Ta3V3FeIr (R3)

This crystal was derived from V6FeIr (Pm-3) by replacing 50% of the V by Ta in an ordered pattern.

r2SCAN: meta-GGA DFT, gave the structure
HSE06: hybrid DFT, relaxed for itself
PBEsol: plane-wave DFT, relaxed for itself

Computing times, on virtual CPUs of a shared AMD EPYC server
Method | k-points | One run
r2SCAN | 9×9×9 | 3.3 min on 1 CPU
PBEsol | 9×9×9 | 2 min on 1 CPU
r2SCAN+rVV10 | 9×9×9 | 1.8 min on 1 CPU
HSE06 | 7×7×7 | 2.7 min on 6 CPUs
One run is the wall time to compute the 8-atom cell from scratch, at fixed geometry with those k-points, plus any analysis of its bands, orbitals and charges, which differs between methods.

The properties listed below are for a state with no moment on Fe. HSE06 tends to make a metal's bands too wide and its moments too large, so a GGA is often nearer to measurement. The density of states is a broadened average over interpolated bands, and can be 20% or more from the value at the Fermi level itself.

Property | Method and value
Formation energy (eV/atom) | r2SCAN gives −0.242, HSE06 gives −0.162, PBEsol gives −0.288
Volume per atom (Å³) | r2SCAN gives 14.78, HSE06 gives 14.63, PBEsol gives 14.54
Bulk modulus (GPa) | r2SCAN gives 240, PBEsol gives 243
Density of states within 0.4 eV of E_F (states/eV per atom) | r2SCAN gives 0.69, HSE06 gives 0.45, PBEsol gives 0.78
Shear modulus (GPa) | r2SCAN gives 115, PBEsol gives 116
Debye temperature from elasticity (K) | r2SCAN gives 398, PBEsol gives 399

It has no band gap in r2SCAN. It has none in HSE06 either.

At 0 K, PBEsol finds no imaginary vibration at the zone centre. Its r2SCAN energy of mixing from V6FeIr and Ta6FeIr in the Pm-3 structure is +30 meV/atom.

The crystal is trigonal (R3). Its primitive cell in extended XYZ format, in Å:
8
Lattice="4.908 -0.0079 0.0079 -0.0079 4.908 -0.0079 0.0079 -0.0079 4.908" pbc="T T T"
V 1.222 4.893 2.437
V 2.437 3.679 0.007
V 0.007 2.463 1.222
Ta 3.702 4.889 2.432
Ta 2.432 1.198 0.011
Ta 0.011 2.468 3.702
Fe -0.004 4.904 -0.004
Ir 2.439 2.461 2.439